Trigonal CsInF3 from first principles

This crystal was modelled from KInCl3 (R-3) by replacing Cl by F, then replacing K by Cs.

VASP relaxed the cell in r2SCAN, with PBE PAW potentials (F, In_d, Cs_sv), a 520 eV cutoff, Gaussian smearing of 0.02 eV. A copy was also relaxed with the hybrid HSE06 (VASP), PBEsol (GPAW) and the machine-learned potential SevenNet-l3i5.

Computing times, on virtual CPUs of a shared Intel Xeon server
Method | k-points | One run
r2SCAN (VASP) | 5×5×5 | not given
PBEsol (GPAW) | 5×5×5 | 2.7 min on 2 CPUs
DD-r2SCANH (VASP) | 3×3×3 | not given
HSE06 (VASP) | 3×3×3 | not given
SevenNet-l3i5 | n/a | under 1 s on 1 CPU
One run is the wall time to compute the 10-atom cell from scratch, at fixed geometry with those k-points, plus any analysis of its bands, orbitals and charges, which differs between methods. One run of DD-r2SCANH (VASP) leaves out the run for its permittivity. Semilocal runs correct the energies, forces and stresses of HSE06 (VASP) for a coarse k-mesh, and a single run's time leaves them out.

The HSE06 k-mesh is coarse, which can put its gap about 0.05 eV off.

data_CsInF3
_symmetry_space_group_name_H-M 'R-3'
_symmetry_Int_Tables_number 148
_cell_length_a 6.656
_cell_length_b 6.656
_cell_length_c 16.169
_cell_angle_alpha 90
_cell_angle_beta 90
_cell_angle_gamma 120
loop_
_atom_site_label
_atom_site_fract_x
_atom_site_fract_y
_atom_site_fract_z
F1 0.1229 0.2952 0.0746
Cs1 0 0 0.2497
In1 0 0 0
In2 0 0 0.5

In has 6 F at 2.09 to 2.61 Å.

Property | r2SCAN | HSE06 | PBEsol | SevenNet-l3i5
Band gap (eV) | 3.30 | 4.30 | 2.79 | n/a
Formation energy (eV/atom) | −2.743 | −2.592 | −2.485 | −2.571
Volume per atom (Å³) | 20.68 | 21.36 | 20.29 | 21.75
Bulk modulus (GPa) | 38 | n/a | n/a | n/a
Harmonic-mean hole mass (m_e) | 1.44 | n/a | 1.29 | n/a
Shear modulus (GPa) | 5 | n/a | n/a | n/a

In r2SCAN the gap is indirect; the valence edge is mainly In s and F p; the conduction edge is mainly In s and In p. The hybrid DD-r2SCANH in the program VASP disagrees on the band gap, giving 5.49 eV.

At 0 K, PBEsol finds a vibration that is very soft or unstable.